Tetragonal CaPt2AlSn from first principles

This crystal was derived from CaPt2AlSi (P4/nmm) by replacing Si by Sn.

VASP relaxed the cell in PBEsol, with PBE PAW potentials (Al, Ca_sv, Sn_d, Pt), a 450 eV cutoff, Gaussian smearing of 0.1 eV. That geometry also served for the hybrid HSE06 (VASP). A copy was also relaxed with the machine-learned potential PET-MAD-S 1.6.

Computing times, on virtual CPUs of a shared Intel Xeon server
Method | k-points | One run
PBEsol (VASP) | 8×8×3 | 2.7 min on 1 CPU
r2SCAN (VASP) | 8×8×3 | 2.6 min on 2 CPUs
MS-B86bl (VASP) | 8×8×3 | 3.2 min on 2 CPUs
HSE06 (VASP) | 8×8×4 | 27 min on 16 CPUs
PET-MAD-S 1.6 | n/a | under 1 s on 1 CPU
One run is the wall time to compute the 10-atom cell from scratch, at fixed geometry with those k-points, plus any analysis of its bands, orbitals and charges, which differs between methods. HSE06 (VASP) takes its exact exchange from every second k-point along each axis.

HSE06 tends to make a metal's bands too wide and its moments too large, so a GGA is often nearer to measurement. The density of states is a broadened average over interpolated bands, and can be 20% or more from the value at the Fermi level itself.

The crystal is tetragonal (P4/nmm). Its primitive cell in JSON:
{"lattice_angstrom": [[4.1824, 0.0, 0.0], [0.0, 4.1824, 0.0], [0.0, 0.0, 11.3848]], "species": ["Al", "Al", "Sn", "Sn", "Ca", "Ca", "Pt", "Pt", "Pt", "Pt"], "fractional": [[0.0, 0.0, 0.5], [0.5, 0.5, 0.5], [0.5, 0.0, 0.8561], [0.0, 0.5, 0.1439], [0.5, 0.0, 0.2656], [0.0, 0.5, 0.7344], [0.0, 0.0, 0.0], [0.5, 0.5, 0.0], [0.5, 0.0, 0.6238], [0.0, 0.5, 0.3762]]}

At 0 K, PBEsol finds no imaginary vibration at the zone centre, though r2SCAN in the program VASP finds almost no stiffness against one strain.

Formation energy (eV/atom): PBEsol gives −0.854, PET-MAD-S 1.6 gives −0.933
Volume per atom (Å³): PBEsol gives 19.92, PET-MAD-S 1.6 gives 20.55
Bulk modulus (GPa): PBEsol gives 105, PET-MAD-S 1.6 gives 79
Density of states at E_F (states/eV per atom): PBEsol gives 0.55, HSE06 gives 0.39
Shear modulus (GPa): PBEsol gives 23, PET-MAD-S 1.6 gives 11

It has no band gap in PBEsol. It has none in HSE06 either.